Relaxed structures: Zn5S3Te2

A uniaxial stress strained Zn5S3Te2 along [010]. Positive strain is tensile. The atoms and the rest of the lattice relaxed, so that the only stress is the imposed one.

Zn5S3Te2 (C2), relaxed in HSE06 (our DFT code):
{"group": "C2", "cell": {"a": 12.741, "b": 5.71, "c": 9.017, "beta": 134.91}, "sites": [["S", "2b", 0, 0.1488, 0.5], ["S", "4c", 0.1076, 0.6489, 0.3116], ["Te", "4c", 0.2002, 0.1508, 0.1049], ["Zn", "2a", 0, 0.4514, 0], ["Zn", "4c", 0.0764, 0.8981, 0.7704], ["Zn", "4c", 0.192, 0.3771, 0.5791]]}

Zn5S3Te2 (C2), relaxed in LDA (CP2K):
{"group": "C2", "cell": {"a": 12.481, "b": 5.587, "c": 8.833, "beta": 134.93}, "sites": [["S", "2b", 0, 0.149, 0.5], ["S", "4c", 0.108, 0.6485, 0.3125], ["Te", "4c", 0.2001, 0.151, 0.1052], ["Zn", "2a", 0, 0.4542, 0], ["Zn", "4c", 0.0753, 0.8982, 0.7694], ["Zn", "4c", 0.1915, 0.3756, 0.578]]}

Zn5S3Te2 (C2), -3% uniaxial strain along [010], relaxed in HSE06 (our DFT code):
{"group": "C2", "cell": {"a": 12.882, "b": 5.539, "c": 9.12, "beta": 134.92}, "sites": [["S", "2b", 0, 0.1495, 0.5], ["S", "4c", 0.1072, 0.6489, 0.3115], ["Te", "4c", 0.1999, 0.1503, 0.1045], ["Zn", "2a", 0, 0.4529, 0], ["Zn", "4c", 0.0768, 0.898, 0.7703], ["Zn", "4c", 0.1923, 0.3766, 0.5792]]}

Zn5S3Te2 (C2), -3% uniaxial strain along [010], relaxed in PBEsol (our DFT code):
{"group": "C2", "cell": {"a": 12.717, "b": 5.466, "c": 9.004, "beta": 134.92}, "sites": [["S", "2b", 0, 0.1497, 0.5], ["S", "4c", 0.1075, 0.6486, 0.312], ["Te", "4c", 0.1997, 0.1504, 0.1044], ["Zn", "2a", 0, 0.4552, 0], ["Zn", "4c", 0.0762, 0.8979, 0.7697], ["Zn", "4c", 0.192, 0.3757, 0.5787]]}

Zn5S3Te2 (C2), -3% uniaxial strain along [010], relaxed in r2SCAN (our DFT code):
{"group": "C2", "cell": {"a": 12.816, "b": 5.504, "c": 9.068, "beta": 134.93}, "sites": [["S", "2b", 0, 0.3504, 0.5], ["S", "4c", 0.2044, 0.3512, 0.3118], ["Te", "4c", 0.0952, 0.8495, 0.8953], ["Zn", "2a", 0, 0.5462, 0], ["Zn", "4c", 0.1133, 0.1239, 0.4211], ["Zn", "4c", 0.1935, 0.602, 0.77]]}

Zn5S3Te2 (C2), -3% uniaxial strain along [010], relaxed in LDA (CP2K):
{"group": "C2", "cell": {"a": 12.623, "b": 5.42, "c": 8.933, "beta": 134.93}, "sites": [["S", "2b", 0, 0.3502, 0.5], ["S", "4c", 0.2046, 0.3515, 0.3122], ["Te", "4c", 0.095, 0.8495, 0.8952], ["Zn", "2a", 0, 0.5441, 0], ["Zn", "4c", 0.1137, 0.125, 0.4219], ["Zn", "4c", 0.1935, 0.6019, 0.7693]]}

Zn5S3Te2 (C2), -1.5% uniaxial strain along [010], relaxed in HSE06 (our DFT code):
{"group": "C2", "cell": {"a": 12.81, "b": 5.624, "c": 9.068, "beta": 134.91}, "sites": [["S", "2b", 0, 0.1492, 0.5], ["S", "4c", 0.1074, 0.6489, 0.3115], ["Te", "4c", 0.2, 0.1506, 0.1047], ["Zn", "2a", 0, 0.4521, 0], ["Zn", "4c", 0.0766, 0.898, 0.7704], ["Zn", "4c", 0.1922, 0.3769, 0.5791]]}

Zn5S3Te2 (C2), -1.5% uniaxial strain along [010], relaxed in PBEsol (our DFT code):
{"group": "C2", "cell": {"a": 12.645, "b": 5.551, "c": 8.951, "beta": 134.91}, "sites": [["S", "2b", 0, 0.1493, 0.5], ["S", "4c", 0.1077, 0.6486, 0.3121], ["Te", "4c", 0.1998, 0.1507, 0.1047], ["Zn", "2a", 0, 0.4543, 0], ["Zn", "4c", 0.076, 0.8979, 0.7698], ["Zn", "4c", 0.1918, 0.3759, 0.5786]]}

Zn5S3Te2 (C2), -1.5% uniaxial strain along [010], relaxed in r2SCAN (our DFT code):
{"group": "C2", "cell": {"a": 12.744, "b": 5.589, "c": 9.018, "beta": 134.94}, "sites": [["S", "2b", 0, 0.3508, 0.5], ["S", "4c", 0.2043, 0.3512, 0.3118], ["Te", "4c", 0.0952, 0.8493, 0.8951], ["Zn", "2a", 0, 0.547, 0], ["Zn", "4c", 0.1132, 0.1237, 0.4212], ["Zn", "4c", 0.1938, 0.6019, 0.7701]]}

Zn5S3Te2 (C2), -1.5% uniaxial strain along [010], relaxed in LDA (CP2K):
{"group": "C2", "cell": {"a": 12.551, "b": 5.504, "c": 8.883, "beta": 134.94}, "sites": [["S", "2b", 0, 0.3506, 0.5], ["S", "4c", 0.2046, 0.3515, 0.3123], ["Te", "4c", 0.0949, 0.8492, 0.895], ["Zn", "2a", 0, 0.545, 0], ["Zn", "4c", 0.1136, 0.1247, 0.422], ["Zn", "4c", 0.1938, 0.6018, 0.7693]]}

Zn5S3Te2 (C2), +1.5% uniaxial strain along [010], relaxed in HSE06 (our DFT code):
{"group": "C2", "cell": {"a": 12.673, "b": 5.796, "c": 8.969, "beta": 134.9}, "sites": [["S", "2b", 0, 0.1485, 0.5], ["S", "4c", 0.1078, 0.6489, 0.3116], ["Te", "4c", 0.2004, 0.151, 0.1051], ["Zn", "2a", 0, 0.4507, 0], ["Zn", "4c", 0.0762, 0.8982, 0.7705], ["Zn", "4c", 0.1919, 0.3773, 0.5791]]}

Zn5S3Te2 (C2), +1.5% uniaxial strain along [010], relaxed in PBEsol (our DFT code):
{"group": "C2", "cell": {"a": 12.506, "b": 5.72, "c": 8.849, "beta": 134.88}, "sites": [["S", "2b", 0, 0.1486, 0.5], ["S", "4c", 0.1081, 0.6487, 0.3124], ["Te", "4c", 0.2001, 0.1512, 0.1051], ["Zn", "2a", 0, 0.4528, 0], ["Zn", "4c", 0.0756, 0.8981, 0.7699], ["Zn", "4c", 0.1916, 0.3764, 0.5786]]}

Zn5S3Te2 (C2), +1.5% uniaxial strain along [010], relaxed in r2SCAN (our DFT code):
{"group": "C2", "cell": {"a": 12.607, "b": 5.759, "c": 8.922, "beta": 134.95}, "sites": [["S", "2b", 0, 0.1485, 0.5], ["S", "4c", 0.108, 0.6488, 0.3119], ["Te", "4c", 0.2005, 0.1512, 0.1054], ["Zn", "2a", 0, 0.4513, 0], ["Zn", "4c", 0.0758, 0.8983, 0.7702], ["Zn", "4c", 0.1917, 0.3769, 0.5787]]}

Zn5S3Te2 (C2), +1.5% uniaxial strain along [010], relaxed in LDA (CP2K):
{"group": "C2", "cell": {"a": 12.413, "b": 5.671, "c": 8.784, "beta": 134.92}, "sites": [["S", "2b", 0, 0.1487, 0.5], ["S", "4c", 0.1082, 0.6485, 0.3126], ["Te", "4c", 0.2003, 0.1513, 0.1054], ["Zn", "2a", 0, 0.4534, 0], ["Zn", "4c", 0.0751, 0.8983, 0.7694], ["Zn", "4c", 0.1914, 0.3759, 0.578]]}

Zn5S3Te2 (C2), +3% uniaxial strain along [010], relaxed in HSE06 (our DFT code):
{"group": "C2", "cell": {"a": 12.608, "b": 5.881, "c": 8.922, "beta": 134.89}, "sites": [["S", "2b", 0, 0.1482, 0.5], ["S", "4c", 0.108, 0.6489, 0.3117], ["Te", "4c", 0.2006, 0.1512, 0.1054], ["Zn", "2a", 0, 0.4501, 0], ["Zn", "4c", 0.076, 0.8983, 0.7706], ["Zn", "4c", 0.1918, 0.3774, 0.5792]]}

Zn5S3Te2 (C2), +3% uniaxial strain along [010], relaxed in r2SCAN (our DFT code):
{"group": "C2", "cell": {"a": 12.542, "b": 5.844, "c": 8.875, "beta": 134.94}, "sites": [["S", "2b", 0, 0.1482, 0.5], ["S", "4c", 0.1082, 0.6488, 0.3119], ["Te", "4c", 0.2008, 0.1514, 0.1056], ["Zn", "2a", 0, 0.4506, 0], ["Zn", "4c", 0.0756, 0.8983, 0.7702], ["Zn", "4c", 0.1916, 0.3771, 0.5788]]}

Zn5S3Te2 (C2), +3% uniaxial strain along [010], relaxed in LDA (CP2K):
{"group": "C2", "cell": {"a": 12.347, "b": 5.755, "c": 8.736, "beta": 134.91}, "sites": [["S", "2b", 0, 0.1483, 0.5], ["S", "4c", 0.1084, 0.6485, 0.3127], ["Te", "4c", 0.2004, 0.1515, 0.1056], ["Zn", "2a", 0, 0.4526, 0], ["Zn", "4c", 0.0749, 0.8984, 0.7694], ["Zn", "4c", 0.1913, 0.3761, 0.578]]}

Zn5S3Te2 (C2), +3% uniaxial strain along [010], other dimensions held, relaxed in HSE06 (our DFT code):
{"group": "C2", "cell": {"a": 12.741, "b": 5.881, "c": 9.017, "beta": 134.91}, "sites": [["S", "2b", 0, 0.1481, 0.5], ["S", "4c", 0.1077, 0.649, 0.3112], ["Te", "4c", 0.2006, 0.1511, 0.1052], ["Zn", "2a", 0, 0.4496, 0], ["Zn", "4c", 0.0764, 0.8983, 0.7706], ["Zn", "4c", 0.1922, 0.3777, 0.5796]]}

Zn5S3Te2 (C2), +3% uniaxial strain along [010], other dimensions held, relaxed in r2SCAN (our DFT code):
{"group": "C2", "cell": {"a": 12.675, "b": 5.844, "c": 8.97, "beta": 134.95}, "sites": [["S", "2b", 0, 0.3519, 0.5], ["S", "4c", 0.2037, 0.3511, 0.3115], ["Te", "4c", 0.0953, 0.8487, 0.8946], ["Zn", "2a", 0, 0.5499, 0], ["Zn", "4c", 0.1128, 0.1226, 0.4208], ["Zn", "4c", 0.1944, 0.6016, 0.7703]]}

Zn5S3Te2 (C2), +3% uniaxial strain along [010], other dimensions held, relaxed in LDA (CP2K):
{"group": "C2", "cell": {"a": 12.481, "b": 5.755, "c": 8.833, "beta": 134.93}, "sites": [["S", "2b", 0, 0.1483, 0.5], ["S", "4c", 0.1081, 0.6486, 0.3122], ["Te", "4c", 0.2005, 0.1514, 0.1055], ["Zn", "2a", 0, 0.4521, 0], ["Zn", "4c", 0.0752, 0.8984, 0.7695], ["Zn", "4c", 0.1916, 0.3764, 0.5784]]}
